Relaxed structures: Nb3WSe8

Sheets with different numbers of (100) layers were taken from layered Nb3WSe8, stacked as in the bulk. Indices refer to the conventional cell of the ordered crystal (Cm). On the hexagonal axes of the simpler crystal in which Nb and W aren't told apart, (100) is of the type {0001}. Each sheet stands free in vacuum, and its atoms and in-plane lattice relaxed.

Nb3WSe8 (Cm), relaxed in r2SCAN+D3(BJ):
{"group": "Cm", "cell": {"a": 12.932, "b": 3.416, "c": 11.86, "beta": 98.85}, "sites": [["Nb", "2a", 0.0009, 0, 0.4871], ["Nb", "2a", 0.4997, 0.5, 0.0003], ["Nb", "2a", 0.4998, 0, 0.7371], ["Se", "2a", 0.1282, 0, 0.8494], ["Se", "2a", 0.129, 0, 0.3407], ["Se", "2a", 0.1319, 0.5, 0.5946], ["Se", "2a", 0.132, 0.5, 0.0999], ["Se", "2a", 0.3681, 0, 0.0564], ["Se", "2a", 0.3698, 0, 0.5498], ["Se", "2a", 0.3719, 0.5, 0.8064], ["Se", "2a", 0.3729, 0.5, 0.2981], ["W", "2a", 0.0006, 0.5, 0.2379]]}

Nb3WSe8 (Cm), relaxed in rVV10:
{"group": "Cm", "cell": {"a": 13.043, "b": 3.467, "c": 12.03, "beta": 98.86}, "sites": [["Nb", "2a", 0.0009, 0, 0.4861], ["Nb", "2a", 0.4997, 0.5, 0.9994], ["Nb", "2a", 0.4997, 0, 0.7388], ["Se", "2a", 0.13, 0, 0.8493], ["Se", "2a", 0.1311, 0, 0.3411], ["Se", "2a", 0.1327, 0.5, 0.595], ["Se", "2a", 0.1332, 0.5, 0.0997], ["Se", "2a", 0.3669, 0, 0.0561], ["Se", "2a", 0.3691, 0, 0.5501], ["Se", "2a", 0.3699, 0.5, 0.8059], ["Se", "2a", 0.371, 0.5, 0.2979], ["W", "2a", 0.0007, 0.5, 0.2385]]}

A sheet of Nb3WSe8 (Cm), 1 layer, relaxed in r2SCAN+D3(BJ):
12
Lattice="11.8849 0 0 0 3.4239 0 0 0 16.432" pbc="T T F"
Se 8.109 0 6.539
Se 2.048 0 6.559
Se 5.079 1.712 6.588
Se 10.939 1.712 6.556
Nb 0.023 0 8.221
Nb 6.2 0 8.221
Nb 3.056 1.712 8.221
W 9.003 1.712 8.221
Se 2.048 0 9.882
Se 8.109 0 9.903
Se 5.079 1.712 9.853
Se 10.939 1.712 9.886

A sheet of Nb3WSe8 (Cm), 1 layer, relaxed in rVV10:
12
Lattice="12.0225 0 0 0 3.4638 0 0 0 16.432" pbc="T T F"
Se 2.068 0 6.534
Se 8.199 0 6.508
Se 11.07 1.732 6.515
Se 5.141 1.732 6.55
Nb 0.014 0 8.221
Nb 6.259 0 8.221
Nb 3.108 1.732 8.221
W 9.114 1.732 8.221
Se 2.068 0 9.908
Se 8.199 0 9.934
Se 5.141 1.732 9.891
Se 11.07 1.732 9.926

A sheet of Nb3WSe8 (Cm), 2 layers, relaxed in r2SCAN+D3(BJ):
24
Lattice="11.8713 0 0 0 3.4188 0 0 0 22.8769" pbc="T T F"
Se 2.05 0 6.568
Se 8.104 0 6.564
Se 5.085 1.709 6.607
Se 10.926 1.709 6.564
Nb 0.029 0 8.231
Nb 3.06 1.709 8.234
W 9.001 1.709 8.248
Nb 6.197 0 8.251
Se 2.049 0 9.889
Se 8.104 0 9.927
Se 5.073 1.709 9.875
Se 10.942 1.709 9.897
Se 0.043 0 12.982
Se 6.061 0 13.018
Se 3.034 1.709 12.988
Se 9.082 1.709 12.971
Nb 4.042 0 14.642
W 9.981 0 14.644
Nb 1.009 1.709 14.643
Nb 7.177 1.709 14.647
Se 0.042 0 16.317
Se 6.058 0 16.288
Se 3.03 1.709 16.31
Se 9.086 1.709 16.332

A sheet of Nb3WSe8 (Cm), 2 layers, relaxed in rVV10:
24
Lattice="12.022 0 0 0 3.4636 0 0 0 22.8769" pbc="T T F"
Se 2.067 0 6.525
Se 8.191 0 6.54
Se 5.148 1.732 6.516
Se 11.075 1.732 6.484
Nb 0.002 0 8.204
Nb 6.19 0 8.222
Nb 3.138 1.732 8.205
W 9.159 1.732 8.224
Se 2.07 0 9.878
Se 8.188 0 9.902
Se 5.137 1.732 9.91
Se 11.094 1.732 9.925
Se 0.066 0 12.958
Se 6.145 0 12.988
Se 3.073 1.732 12.998
Se 9.19 1.732 12.989
Nb 4.133 0 14.671
W 10.155 0 14.668
Nb 1.006 1.732 14.672
Nb 7.207 1.732 14.673
Se 0.061 0 16.395
Se 6.143 0 16.371
Se 3.071 1.732 16.357
Se 9.198 1.732 16.361
